MgGa2Te4 (I-42m)

The starting structure is a calculated one from the Alexandria database (agm002160624).

Structure relaxed by HSE06 in our DFT code. Relaxed separately: r2SCAN (our DFT code) and the machine-learned potential MACE-MPA-0.

Computing times, on virtual CPUs of a shared AMD EPYC server
Method | k-points | One run
HSE06 (our DFT code) | 6×6×6 | 1.7 min on 6 CPUs
HSE06 (VASP) | 3×3×3 | not given
r2SCAN (our DFT code) | 6×6×6 | 65 s on 1 CPU
r2SCAN+rVV10 (VASP) | 6×6×6 | not given
OFR2 (VASP) | 6×6×6 | not given
HISS (our DFT code) | 3×3×3 | 57 s on 1 CPU
MACE-MPA-0 | n/a | under 1 s on 1 CPU
One run is the wall time to compute the 7-atom cell from scratch, at fixed geometry with those k-points, plus any analysis of its bands, orbitals and charges, which differs between methods. Semilocal runs correct the energies, forces and stresses of HSE06 (VASP) for a coarse k-mesh, and a single run's time leaves them out.

Spin-orbit coupling is left out of the properties listed below, though the crystal holds Te.

The crystal is tetragonal (I-42m). Its primitive cell in JSON:
{"lattice_angstrom": [[-2.9918, 2.9918, 6.3254], [2.9918, -2.9918, 6.3254], [2.9918, 2.9918, -6.3254]], "species": ["Mg", "Ga", "Ga", "Te", "Te", "Te", "Te"], "fractional": [[0.0, 0.0, 0.0], [0.25, 0.75, 0.5], [0.75, 0.25, 0.5], [0.1479, 0.6034, 0.0], [0.3966, 0.3966, 0.5444], [0.6034, 0.1479, 0.0], [0.8521, 0.8521, 0.4556]]}

Mg has 4 Te at 2.79 Å; Ga has 4 Te at 2.65 Å.

Property | HSE06 | r2SCAN | MACE-MPA-0
Band gap (eV) | 1.36 | 0.97 | n/a
Formation energy (eV/atom) | −0.592 | −0.579 | −0.503
Volume per atom (Å³) | 32.35 | 32.38 | 33.13
Bulk modulus (GPa) | n/a | n/a | 29
Harmonic-mean electron mass (m_e) | n/a | 0.142 | n/a
Shear modulus (GPa) | n/a | n/a | 14

In HSE06 the gap is direct; the valence edge is mainly Te p; the conduction edge is mainly Ga s, Te p and Te s. PBEsol in our DFT code disagrees on the band gap, giving 0.52 eV. OptB86b-vdW in the program VASP disagrees on the band gap, giving 0.56 eV.

At 0 K, PBEsol in our DFT code finds no imaginary vibration at the zone centre.